Relaxed structures: Ce2S3

Films of Ce2S3 were cut with (001) or (010) faces. Each has the bulk's composition, and bare surfaces. The in-plane lattice was held at the bulk's, and all atoms relaxed.

Ce2S3 (Pnma), spin-polarized, relaxed in PBEsol:
{"group": "Pnma", "cell": {"a": 7.335, "b": 3.971, "c": 15.143}, "sites": [["Ce", "4c", 0.1303, 0.25, 0.7923], ["Ce", "4c", 0.2406, 0.75, 0.5424], ["S", "4c", 0.0063, 0.25, 0.608], ["S", "4c", 0.1284, 0.75, 0.9306], ["S", "4c", 0.1508, 0.25, 0.221]]}

The (001) surface of Ce2S3 (Pnma), 7.6 Å film, spin-polarized, relaxed in PBEsol:
10
Lattice="7.3346 0 0 0 3.9709 0 0 0 19.6923" pbc="T T F"
S 6.702 2.978 6.341
Ce 1.034 0.993 7.144
S 3.6 0.993 8.207
Ce 5.396 2.978 8.887
S 1.011 2.978 9.07
S 6.324 0.993 10.623
Ce 1.939 0.993 10.805
S 3.735 2.978 11.485
Ce 6.3 2.978 12.549
S 0.632 0.993 13.351

The (010) surface of Ce2S3 (Pnma), 7.9 Å film, spin-polarized, relaxed in PBEsol:
40
Lattice="15.1431 0 0 0 7.3346 0 0 0 18.9562" pbc="T T F"
S 3.16 1.233 6.316
S 4.411 4.9 6.316
S 6.983 2.827 6.351
S 13.223 3.425 6.369
S 0.588 6.494 6.351
S 9.492 7.092 6.369
Ce 0.53 1.85 6.595
Ce 7.042 5.517 6.595
Ce 11.955 0.977 7.053
Ce 10.76 4.645 7.053
Ce 4.575 2.731 7.995
Ce 2.996 6.398 7.995
S 1.555 3.641 8.342
S 6.017 7.308 8.342
Ce 8.292 1.674 8.379
Ce 14.423 5.341 8.379
S 14.111 0.953 8.708
S 8.604 4.62 8.708
S 10.918 2.54 8.913
S 11.797 6.208 8.913
S 3.346 1.127 10.043
S 4.226 4.794 10.043
S 6.539 2.715 10.248
S 1.032 6.382 10.248
S 9.126 0.027 10.614
Ce 0.72 1.994 10.577
S 13.588 3.694 10.614
Ce 6.851 5.661 10.577
Ce 12.147 0.936 10.961
Ce 10.568 4.603 10.961
Ce 4.383 2.69 11.903
Ce 3.188 6.357 11.903
Ce 8.101 1.817 12.361
Ce 14.614 5.484 12.361
S 5.652 0.242 12.587
S 14.555 0.84 12.605
S 10.732 2.434 12.64
S 1.92 3.91 12.587
S 8.16 4.508 12.605
S 11.983 6.102 12.64
